Relaxed structures: Zr3GeO8

The amount of Re in Zr3GeO8 was varied, by putting it in place of one Zr atom (4-fold site) in cells of 48 and 24 atoms. In each cell the atoms and the lattice relaxed.

Re substituting for Zr (4-fold site) in Zr3GeO8 (I-42m), 8.33% Re, spin-polarized, relaxed in HSE06:
{"group": "I-4", "cell": {"a": 7.055, "c": 20.849}, "sites": [["Ge", "8g", 0.2491, 0.7507, 0.126], ["O", "8g", 0.0338, 0.2406, 0.8301], ["O", "8g", 0.0368, 0.7464, 0.0808], ["O", "8g", 0.0376, 0.7456, 0.5809], ["O", "8g", 0.0385, 0.2381, 0.3288], ["O", "8g", 0.0505, 0.2611, 0.2051], ["O", "8g", 0.0524, 0.7511, 0.4545], ["O", "8g", 0.0547, 0.2528, 0.7049], ["O", "8g", 0.0548, 0.7511, 0.9547], ["Re", "2c", 0, 0.5, 0.25], ["Zr", "2a", 0, 0, 0], ["Zr", "2b", 0, 0, 0.5], ["Zr", "2d", 0, 0.5, 0.75], ["Zr", "4e", 0, 0, 0.2505], ["Zr", "4f", 0, 0.5, 0.5005], ["Zr", "8g", 0.247, 0.7493, 0.3748]]}

Re substituting for Zr (4-fold site) in Zr3GeO8 (I-42m), 8.33% Re, spin-polarized, relaxed in PBEsol:
{"group": "I-4", "cell": {"a": 7.052, "c": 20.79}, "sites": [["Ge", "8g", 0.2476, 0.7502, 0.1262], ["O", "8g", 0.0321, 0.2418, 0.8295], ["O", "8g", 0.035, 0.7485, 0.0799], ["O", "8g", 0.0374, 0.7484, 0.5805], ["O", "8g", 0.0375, 0.2448, 0.3271], ["O", "8g", 0.0501, 0.2608, 0.2042], ["O", "8g", 0.0509, 0.7508, 0.4538], ["O", "8g", 0.0523, 0.2518, 0.7043], ["O", "8g", 0.054, 0.75, 0.9542], ["Re", "2c", 0, 0.5, 0.25], ["Zr", "2a", 0, 0, 0], ["Zr", "2b", 0, 0, 0.5], ["Zr", "2d", 0, 0.5, 0.75], ["Zr", "4e", 0, 0, 0.2496], ["Zr", "4f", 0, 0.5, 0.5002], ["Zr", "8g", 0.2475, 0.7505, 0.3748]]}

Re substituting for Zr (4-fold site) in Zr3GeO8 (I-42m), 8.33% Re, spin-polarized, relaxed in r2SCAN:
{"group": "I-4", "cell": {"a": 7.076, "c": 20.938}, "sites": [["Ge", "8g", 0.249, 0.2493, 0.8741], ["O", "8g", 0.0339, 0.2401, 0.8302], ["O", "8g", 0.0369, 0.7461, 0.081], ["O", "8g", 0.0377, 0.745, 0.5809], ["O", "8g", 0.0387, 0.2368, 0.3292], ["O", "8g", 0.0512, 0.2617, 0.2055], ["O", "8g", 0.0527, 0.7512, 0.4546], ["O", "8g", 0.055, 0.7512, 0.9548], ["O", "8g", 0.0553, 0.2531, 0.7049], ["Re", "2c", 0, 0.5, 0.25], ["Zr", "2a", 0, 0, 0], ["Zr", "2b", 0, 0, 0.5], ["Zr", "2d", 0, 0.5, 0.75], ["Zr", "4e", 0, 0, 0.2506], ["Zr", "4f", 0, 0.5, 0.5004], ["Zr", "8g", 0.2469, 0.7494, 0.3748]]}

Re substituting for Zr (4-fold site) in Zr3GeO8 (I-42m), 8.33% Re, spin-polarized, relaxed in r2SCAN+D3(BJ)-ATM:
{"group": "I-4", "cell": {"a": 7.065, "c": 20.885}, "sites": [["Ge", "8g", 0.2491, 0.2492, 0.8741], ["O", "8g", 0.034, 0.2402, 0.8301], ["O", "8g", 0.0369, 0.7463, 0.0808], ["O", "8g", 0.0378, 0.7453, 0.5808], ["O", "8g", 0.0388, 0.2374, 0.329], ["O", "8g", 0.051, 0.2615, 0.2053], ["O", "8g", 0.0524, 0.7512, 0.4544], ["O", "8g", 0.0548, 0.7512, 0.9547], ["O", "8g", 0.0549, 0.253, 0.7047], ["Re", "2c", 0, 0.5, 0.25], ["Zr", "2a", 0, 0, 0], ["Zr", "2b", 0, 0, 0.5], ["Zr", "2d", 0, 0.5, 0.75], ["Zr", "4e", 0, 0, 0.2505], ["Zr", "4f", 0, 0.5, 0.5004], ["Zr", "8g", 0.2469, 0.7494, 0.3748]]}

Re substituting for Zr (4-fold site) in Zr3GeO8 (I-42m), 16.7% Re, spin-polarized, relaxed in HSE06:
24
Lattice="2.3971 2.4994 5.254 -2.3971 -2.4994 5.254 4.9788 -5.1846 0" pbc="T T T"
O 3.931 -4.234 1.659
O 1.119 -0.905 1.748
Zr 2.536 -5.138 2.772
Re 2.443 -0.046 3.013
O 6.454 -3.581 3.507
O 3.412 -1.696 3.507
O 1.476 -3.565 3.572
O -1.383 -1.527 3.572
O 3.933 -4.033 4.293
O 1.134 -1.021 4.345
Ge 4.971 -5.135 5.218
Ge 4.895 -0.143 5.218
Zr 2.454 -2.63 5.294
Zr -2.362 -2.462 5.294
O 3.776 -6.065 6.08
O 1.295 -4.211 6.08
O 3.727 -1.069 6.16
O 1.16 0.976 6.16
O 3.537 -3.543 6.913
O 1.37 -1.687 7.002
Zr 2.536 -5.138 7.781
Zr 2.443 -0.046 7.761
O 3.536 -3.744 9.547
O 1.356 -1.571 9.599

Re substituting for Zr (4-fold site) in Zr3GeO8 (I-42m), 16.7% Re, spin-polarized, relaxed in PBEsol:
24
Lattice="2.3971 2.4898 5.2398 -2.3971 -2.4898 5.2398 4.9972 -5.1824 0" pbc="T T T"
O 3.946 -4.229 1.645
O 1.13 -0.903 1.737
Zr 2.549 -5.132 2.753
Re 2.448 -0.051 2.994
O 6.479 -3.597 3.502
O 3.414 -1.687 3.502
O 1.487 -3.573 3.573
O -1.385 -1.508 3.573
O 3.951 -4.007 4.27
O 1.131 -1.041 4.315
Ge 4.988 -5.131 5.198
Ge 4.905 -0.153 5.198
Zr 2.463 -2.628 5.28
Zr -2.361 -2.453 5.28
O 3.788 -6.059 6.08
O 1.31 -4.204 6.08
O 3.73 -1.074 6.16
O 1.166 0.973 6.16
O 3.55 -3.545 6.885
O 1.369 -1.689 6.977
Zr 2.549 -5.132 7.771
Zr 2.448 -0.051 7.759
O 3.545 -3.767 9.51
O 1.368 -1.55 9.555

Re substituting for Zr (4-fold site) in Zr3GeO8 (I-42m), 16.7% Re, spin-polarized, relaxed in r2SCAN:
24
Lattice="2.4054 2.5054 5.2697 -2.4054 -2.5054 5.2697 4.9949 -5.196 0" pbc="T T T"
O 3.949 -4.242 1.665
O 1.125 -0.907 1.753
Zr 2.543 -5.15 2.769
Re 2.451 -0.046 3.014
O 6.481 -3.59 3.516
O 3.416 -1.699 3.516
O 1.485 -3.575 3.582
O -1.393 -1.528 3.582
O 3.952 -4.036 4.307
O 1.129 -1.03 4.356
Ge 4.988 -5.145 5.234
Ge 4.91 -0.143 5.234
Zr 2.46 -2.637 5.309
Zr -2.368 -2.466 5.309
O 3.794 -6.079 6.1
O 1.293 -4.22 6.1
O 3.744 -1.073 6.181
O 1.159 0.981 6.181
O 3.543 -3.552 6.935
O 1.373 -1.691 7.023
Zr 2.543 -5.15 7.812
Zr 2.451 -0.046 7.795
O 3.54 -3.758 9.577
O 1.369 -1.568 9.626

Re substituting for Zr (4-fold site) in Zr3GeO8 (I-42m), 16.7% Re, spin-polarized, relaxed in r2SCAN+D3(BJ)-ATM:
24
Lattice="2.4023 2.5011 5.2572 -2.4023 -2.5011 5.2572 4.9891 -5.1877 0" pbc="T T T"
O 3.944 -4.235 1.658
O 1.124 -0.906 1.746
Zr 2.541 -5.141 2.761
Re 2.448 -0.046 3.006
O 6.475 -3.584 3.509
O 3.411 -1.696 3.509
O 1.483 -3.571 3.576
O -1.391 -1.524 3.576
O 3.949 -4.029 4.295
O 1.125 -1.03 4.344
Ge 4.981 -5.137 5.222
Ge 4.905 -0.143 5.222
Zr 2.457 -2.632 5.296
Zr -2.365 -2.463 5.296
O 3.789 -6.069 6.089
O 1.292 -4.214 6.089
O 3.739 -1.071 6.169
O 1.158 0.979 6.169
O 3.54 -3.547 6.915
O 1.37 -1.688 7.003
Zr 2.541 -5.141 7.794
Zr 2.448 -0.046 7.778
O 3.535 -3.753 9.552
O 1.37 -1.564 9.601
